Relaxed structures: ZrSiO4

In ZrSiO4, every Zr atom was replaced by Ti, Ge or Hf. Each began in the structure of ZrSiO4, and the atoms and the lattice relaxed within its symmetry.

GeSiO4 (Cmmm), held on the lattice of ZrSiO4, relaxed in PBE:
{"group": "Cmmm", "cell": {"a": 6.413, "b": 6.612, "c": 2.982}, "sites": [["Ge", "2c", 0, 0.5, 0.5], ["O", "4g", 0.1971, 0.5, 0], ["O", "4j", 0, 0.177, 0.5], ["Si", "2a", 0, 0, 0]]}
